Al2Ga6P2Sb5As (Cm)

Al2Ga6P2Sb5As was derived from AlB3PAs3 (Pm; itself made from BAs by substitution) by replacing 83.3% of the As by Sb in an ordered pattern, then replacing B by Ga.

How was it computed?
r2SCAN: meta-GGA DFT (VASP), gave the structure
HSE06: hybrid DFT (VASP), at the r2SCAN geometry
PBEsol: plane-wave DFT (VASP), relaxed for itself

Computing times, on virtual CPUs of a shared Intel Xeon server
Method | k-points | One run
r2SCAN (VASP) | 6×6×6 | 6.4 min on 16 CPUs
PBEsol (VASP) | 6×6×6 | 2.8 min on 16 CPUs
MS-B86bl (VASP) | 6×6×6 | 6.9 min on 16 CPUs
M06-SX (VASP) | 3×3×3 | 31 min on 16 CPUs
HSE06 (VASP) | 6×6×6 | 4.3 h on 16 CPUs
One run is the wall time to compute the 16-atom cell from scratch, at fixed geometry with those k-points, plus any analysis of its bands, orbitals and charges, which differs between methods. HSE06 (VASP) takes its exact exchange from every second k-point along each axis.

Spin-orbit coupling is left out of the properties listed below, though the crystal holds Sb. The formation energy's elemental references include orthorhombic P.

Where are the atoms?
The crystal is monoclinic (Cm). Its primitive cell in fractional coordinates:
a, b, c = 8.039, 8.039, 8.344 Å; α, β, γ = 105.01°, 105.02°, 117.53°
Ga 0.5393 0.1532 0.1889
Ga 0.0357 0.6496 0.1889
Ga 0.5079 0.1394 0.6473
Ga 0.0133 0.6294 0.6426
Ga 0.5876 0.7498 0.3374
Ga 0.0993 0.2433 0.3426
Al 0.1191 0.2308 0.8247
Al 0.5939 0.7056 0.8247
P 0.4132 0.9229 0.3361
P 0.9207 0.4142 0.335
Sb 0.3399 0.3414 0.1742
Sb 0.8328 0.8344 0.1742
Sb 0.9181 0.4161 0.8335
Sb 0.4175 0.9154 0.8335
Sb 0.8316 0.8283 0.6599
As 0.3301 0.3262 0.6564

Al has 1 As at 2.46 and 3 Sb at 2.61 to 2.66 Å.

What is known of its stability?
At 0 K, the machine-learned potential PET-OMAD-S finds no imaginary vibration at the zone centre.

What does the calculation predict?
Method | Band gap (eV) | Formation energy (eV/atom) | Volume per atom (Å³)
r2SCAN | 0.22 | −0.286 | 25.89
HSE06 | 0.56 | n/a | n/a
PBEsol | 0.00 | −0.168 | 25.66

The r2SCAN gap is so narrow that the bands may be crossed or inverted.